Relaxed structures: Ti3NbC2N2

One point defect at a time was put into Ti3NbC2N2: Ti vacancy (site 2 of 4); Nb-on-Ti antisite (site 2 of 4). The perfect cell has 32 atoms. Its lattice was held, and the atoms relaxed.

Ti3NbC2N2 (Pm), relaxed in r2SCAN:
{"group": "Pm", "cell": {"a": 6.121, "b": 4.322, "c": 6.851, "beta": 116.54}, "sites": [["C", "1a", 0.1234, 0, 0.247], ["C", "1a", 0.376, 0, 0.7519], ["C", "1b", 0.5011, 0.5, 0.4999], ["C", "1b", 0.9987, 0.5, 0.4998], ["N", "1a", 0.6233, 0, 0.2462], ["N", "1a", 0.8767, 0, 0.7535], ["N", "1b", 0.2585, 0.5, 0.0001], ["N", "1b", 0.7417, 0.5, 0.0001], ["Nb", "1b", 0.1291, 0.5, 0.2583], ["Nb", "1b", 0.8695, 0.5, 0.7391], ["Ti", "1a", 0.0011, 0, 0.5003], ["Ti", "1a", 0.2554, 0, 0.0005], ["Ti", "1a", 0.4993, 0, 0.5005], ["Ti", "1a", 0.7452, 0, 0.0008], ["Ti", "1b", 0.3752, 0.5, 0.7503], ["Ti", "1b", 0.6258, 0.5, 0.2516]]}

Ti3NbC2N2 (Pm), relaxed in PBEsol:
{"group": "Pm", "cell": {"a": 6.075, "b": 4.293, "c": 6.8, "beta": 116.53}, "sites": [["C", "1a", 0.124, 0, 0.2476], ["C", "1a", 0.3754, 0, 0.751], ["C", "1b", 0.5009, 0.5, 0.4998], ["C", "1b", 0.9989, 0.5, 0.4999], ["N", "1a", 0.6233, 0, 0.247], ["N", "1a", 0.8766, 0, 0.7531], ["N", "1b", 0.2589, 0.5, 0.0002], ["N", "1b", 0.7412, 0.5, 0.0001], ["Nb", "1b", 0.1276, 0.5, 0.2554], ["Nb", "1b", 0.8715, 0.5, 0.7427], ["Ti", "1a", 0.2551, 0, 0.0006], ["Ti", "1a", 0.5003, 0, 0.5001], ["Ti", "1a", 0.7454, 0, 0.0005], ["Ti", "1a", 0, 0, 0.5004], ["Ti", "1b", 0.3753, 0.5, 0.7507], ["Ti", "1b", 0.6254, 0.5, 0.251]]}

Ti3NbC2N2 (Pm), relaxed in r2SCAN+SOC:
{"group": "Pm", "cell": {"a": 6.119, "b": 4.322, "c": 6.852, "beta": 116.52}, "sites": [["C", "1a", 0.1235, 0, 0.2469], ["C", "1a", 0.376, 0, 0.752], ["C", "1b", 0.5011, 0.5, 0.4998], ["C", "1b", 0.9987, 0.5, 0.4999], ["N", "1a", 0.623, 0, 0.2462], ["N", "1a", 0.8768, 0, 0.7535], ["N", "1b", 0.2584, 0.5, 0.0001], ["N", "1b", 0.7418, 0.5, 0.0001], ["Nb", "1b", 0.1293, 0.5, 0.2584], ["Nb", "1b", 0.8695, 0.5, 0.739], ["Ti", "1a", 0.0011, 0, 0.5005], ["Ti", "1a", 0.2557, 0, 0.0008], ["Ti", "1a", 0.4992, 0, 0.5004], ["Ti", "1a", 0.7451, 0, 0.0006], ["Ti", "1b", 0.375, 0.5, 0.7501], ["Ti", "1b", 0.6259, 0.5, 0.2517]]}

A neutral Ti vacancy (site 2 of 4) in Ti3NbC2N2 (Pm), 32-atom cell, relaxed in r2SCAN:
31
Lattice="0 -3.0606 -6.1288 -4.3222 6.1213 0 4.3222 6.1213 0" pbc="T T T"
Ti 0 -1.517 -6.122
C 0 0.003 -4.6
N 0 3 -4.551
Nb -2.084 3.078 -4.553
Nb 2.084 3.078 -4.553
Ti -2.112 6.108 -4.638
Ti 2.112 6.108 -4.638
C 0 6.177 -4.561
N 0 9.199 -4.63
Ti 0 -1.488 -3.1
C -2.166 1.549 -3.058
C 2.166 1.549 -3.058
C -2.152 4.585 -3.067
Ti 0 4.596 -3.13
C 2.152 4.585 -3.067
Ti 0 1.503 -3.022
Ti 0 7.679 -3.025
Nb -2.107 6.127 -1.554
Nb 2.107 6.127 -1.554
N 0 9.266 -1.589
C 0 -0.003 -1.519
Ti -2.225 3.03 -1.504
N 0 3.045 -1.495
Ti 2.225 3.03 -1.504
C 0 6.084 -1.546
N -2.175 4.532 0
N 2.175 4.532 0
Ti 0 4.579 -0.02
N -2.259 7.694 0
N 2.259 7.694 0
Ti 0 10.64 -0.013

A neutral Ti vacancy (site 2 of 4) in Ti3NbC2N2 (Pm), 32-atom cell, relaxed in PBEsol:
31
Lattice="0 -3.0377 -6.0839 -4.2929 6.0755 0 4.2929 6.0755 0" pbc="T T T"
Ti 0 -1.502 -6.08
C 0 0.004 -4.565
Ti -2.102 6.063 -4.599
Ti 2.102 6.063 -4.599
N 0 9.128 -4.594
N 0 2.987 -4.527
Nb -2.079 3.054 -4.536
Nb 2.079 3.054 -4.536
C 0 6.118 -4.531
Ti 0 -1.485 -3.077
Ti 0 4.552 -3.096
C -2.15 1.534 -3.038
Ti 0 1.499 -3.003
C 2.15 1.534 -3.038
C -2.139 4.552 -3.043
C 2.139 4.552 -3.043
Ti 0 7.626 -3.005
N 0 9.183 -1.571
C 0 -0.004 -1.507
Ti -2.206 3.012 -1.495
N 0 3.025 -1.492
Ti 2.206 3.012 -1.495
C 0 6.047 -1.53
Nb -2.101 6.082 -1.53
Nb 2.101 6.082 -1.53
N -2.158 4.498 0
Ti 0 4.547 -0.015
N 2.158 4.498 0
N -2.231 7.636 0
N 2.231 7.636 0
Ti 0 10.563 -0.011

A neutral Ti vacancy (site 2 of 4) in Ti3NbC2N2 (Pm), 32-atom cell, relaxed in r2SCAN+SOC:
31
Lattice="0 -3.0595 -6.1314 -4.3216 6.1189 0 4.3216 6.1189 0" pbc="T T T"
Ti 0 -1.517 -6.124
C 0 0.003 -4.601
N 0 2.999 -4.553
Nb -2.083 3.077 -4.556
Nb 2.083 3.077 -4.556
Ti -2.112 6.106 -4.64
Ti 2.112 6.106 -4.64
C 0 6.174 -4.562
N 0 9.196 -4.633
Ti 0 -1.488 -3.101
C -2.166 1.548 -3.06
C 2.166 1.548 -3.06
C -2.151 4.583 -3.068
Ti 0 4.594 -3.132
C 2.151 4.583 -3.068
Ti 0 1.501 -3.022
Ti 0 7.676 -3.026
Nb -2.107 6.124 -1.555
Nb 2.107 6.124 -1.555
N 0 9.263 -1.59
C 0 -0.003 -1.52
Ti -2.224 3.029 -1.504
N 0 3.044 -1.496
Ti 2.224 3.029 -1.504
C 0 6.083 -1.546
N -2.175 4.53 0
N 2.175 4.53 0
Ti 0 4.579 -0.02
N -2.26 7.691 0
N 2.26 7.691 0
Ti 0 10.636 -0.014

A neutral Nb-on-Ti antisite (site 2 of 4) in Ti3NbC2N2 (Pm), 32-atom cell, relaxed in r2SCAN:
32
Lattice="0 -3.0606 -6.1288 -4.3222 6.1213 0 4.3222 6.1213 0" pbc="T T T"
Ti 0 7.635 -6.125
C 0 0.002 -4.606
N 0 3.03 -4.589
Ti -2.174 6.129 -4.591
C 0 6.142 -4.59
Ti 2.174 6.129 -4.591
N 0 9.185 -4.616
Nb -2.165 3.061 -4.529
Nb 2.165 3.061 -4.529
C -2.161 1.538 -3.061
Ti 0 1.524 -3.07
C 2.161 1.538 -3.061
C -2.161 4.583 -3.067
Ti 0 4.6 -3.058
C 2.161 4.583 -3.067
Ti 0 7.633 -3.076
Ti 0 10.708 -3.061
Nb -2.169 6.115 -1.587
Nb 2.169 6.115 -1.587
C 0 0 -1.518
Ti -2.162 3.061 -1.547
N 0 3.061 -1.512
Ti 2.162 3.061 -1.547
C 0 6.097 -1.532
N 0 9.209 -1.536
Ti 0 1.567 -0.004
N -2.16 4.539 -0.001
N 2.16 4.539 -0.001
Ti 0 4.554 -0.011
N -2.198 7.707 -0.001
Nb 0 7.681 0
N 2.198 7.707 -0.001

A neutral Nb-on-Ti antisite (site 2 of 4) in Ti3NbC2N2 (Pm), 32-atom cell, relaxed in PBEsol:
32
Lattice="0 -3.0377 -6.0839 -4.2929 6.0755 0 4.2929 6.0755 0" pbc="T T T"
Nb 0 4.582 -6.083
Ti 0 7.579 -6.081
C 0 0.001 -4.566
N 0 3.007 -4.553
Ti -2.157 6.083 -4.56
Ti 2.157 6.083 -4.56
N 0 9.116 -4.58
Nb -2.151 3.037 -4.518
Nb 2.151 3.037 -4.518
C 0 6.097 -4.549
C -2.147 1.525 -3.039
Ti 0 1.52 -3.044
C 2.147 1.525 -3.039
C -2.146 4.55 -3.045
Ti 0 4.557 -3.037
C 2.146 4.55 -3.045
Ti 0 7.588 -3.049
Ti 0 10.625 -3.041
Nb -2.152 6.07 -1.557
Nb 2.152 6.07 -1.557
C 0 0 -1.51
Ti -2.144 3.039 -1.532
N 0 3.037 -1.506
Ti 2.144 3.039 -1.532
C 0 6.05 -1.527
N 0 9.139 -1.528
Ti 0 1.551 -0.002
N -2.145 4.502 -0.001
Ti 0 4.521 -0.009
N 2.145 4.502 -0.001
N -2.183 7.653 -0.002
N 2.183 7.653 -0.002

A neutral Nb-on-Ti antisite (site 2 of 4) in Ti3NbC2N2 (Pm), 32-atom cell, relaxed in r2SCAN+SOC:
32
Lattice="0 -3.0595 -6.1314 -4.3216 6.1189 0 4.3216 6.1189 0" pbc="T T T"
Ti 0 7.634 -6.127
C 0 0.002 -4.608
N 0 3.03 -4.592
Ti -2.174 6.126 -4.593
C 0 6.139 -4.592
Ti 2.174 6.126 -4.593
N 0 9.182 -4.619
Nb -2.165 3.058 -4.531
Nb 2.165 3.058 -4.531
C -2.161 1.537 -3.062
Ti 0 1.523 -3.072
C 2.161 1.537 -3.062
C -2.16 4.582 -3.068
Ti 0 4.597 -3.058
C 2.16 4.582 -3.068
Ti 0 7.629 -3.078
Ti 0 10.703 -3.063
Nb -2.168 6.113 -1.588
Nb 2.168 6.113 -1.588
C 0 -0.001 -1.518
Ti -2.164 3.06 -1.547
N 0 3.06 -1.512
Ti 2.164 3.06 -1.547
C 0 6.094 -1.532
N 0 9.205 -1.537
Ti 0 1.568 -0.005
N -2.159 4.538 -0.001
N 2.159 4.538 -0.001
Ti 0 4.553 -0.011
N -2.199 7.703 -0.001
Nb 0 7.68 -0.001
N 2.199 7.703 -0.001
